Li4MnVAs3O12 (P1)

Li4MnVAs3O12 was modelled from Li4MnVP3O12 (P1) by replacing P by As.

How was it computed?
We optimised the atoms and lattice with plane-wave r2SCAN in our DFT code. We then ran the hybrid HSE06 (VASP) on the result.

Computing times, on virtual CPUs of a shared AMD EPYC server
Method | k-points | One run
r2SCAN (our DFT code) | 3×3×3 | 3.6 min on 12 CPUs
HSE06 (VASP) | 2×2×2 | not given
One run is the wall time to compute the 42-atom cell from scratch, at fixed geometry with those k-points, plus any analysis of its bands, orbitals and charges, which differs between methods.

The formation energy's elemental references include antiferromagnetic fcc Mn. Bulk Li4MnVAs3O12 was computed with parallel spins. At its relaxed geometry under PBEsol, the lower of two antiparallel starts ends within 15 meV per magnetic atom, so the true order is left open.

Where are the atoms?
The crystal is triclinic (P1). Its primitive cell in extended XYZ format, in Å:
42
Lattice="8.5728 -0.0269 -0.0075 -4.2281 7.4622 0.0356 -4.2732 -2.4347 7.9717" pbc="T T T"
Li -3.203 -0.156 6.918
Li -2.373 4.763 7.169
Li 1.537 2.911 6.865
Li -2.985 4.562 4.691
Li 3.261 -0.149 3.44
Li -1.502 2.203 1.115
Li 2.533 0.305 0.826
Li 3.231 5.078 1.067
O -1.43 -1.007 7.151
O -2.808 1.664 6.557
O -4.137 4.193 6.464
O -0.138 1.965 7.212
O 1.667 -0.744 7.308
O -1.422 3.815 5.688
O -4.637 5.865 4.552
O -0.996 1.241 4.596
O 2.914 1.651 6.595
O 3.917 -0.819 5.85
O 1.73 0.266 4.613
O 1.771 4.452 5.808
O -1.531 0.507 2.045
O -1.712 5.37 3.404
O -3.907 6.019 1.992
O -2.794 3.505 1.62
O 0.603 3.355 3.429
O 5.165 -0.986 3.461
O 1.225 1.065 2.087
O -1.522 5.815 0.676
O 0.156 3.157 0.715
O 4.255 0.713 1.644
O 2.762 3.316 1.602
O 1.506 5.983 0.764
As -5.354 5.299 5.972
As -1.29 2.148 5.973
As 2.518 0.079 6.083
As -2.474 5.115 1.934
As 1.231 2.783 2.026
As 5.552 -0.315 2.002
V -4.213 2.516 7.645
V -0.003 0.075 3.416
Mn 0.115 4.922 4.591
Mn 4.284 2.513 0.427

What does the calculation predict?
Method | Band gap (eV) | Formation energy (eV/atom) | Spin moment per atom (μB) | Volume per atom (Å³)
r2SCAN | 0.42 | −1.908 | 0.33 | 12.13
HSE06 | 2.51 | n/a | 0.33 | n/a

In r2SCAN the valence edge is mainly Mn d and O p; the conduction edge is mainly V d. mBJ in the program VASP has no result, as it failed a test of convergence. PBEsol+DMFT in the program w2dynamics has no result, as its self-consistent loop didn't settle.

What is known of its stability?
At 0 K, PBEsol in our DFT code finds no imaginary vibration at the zone centre.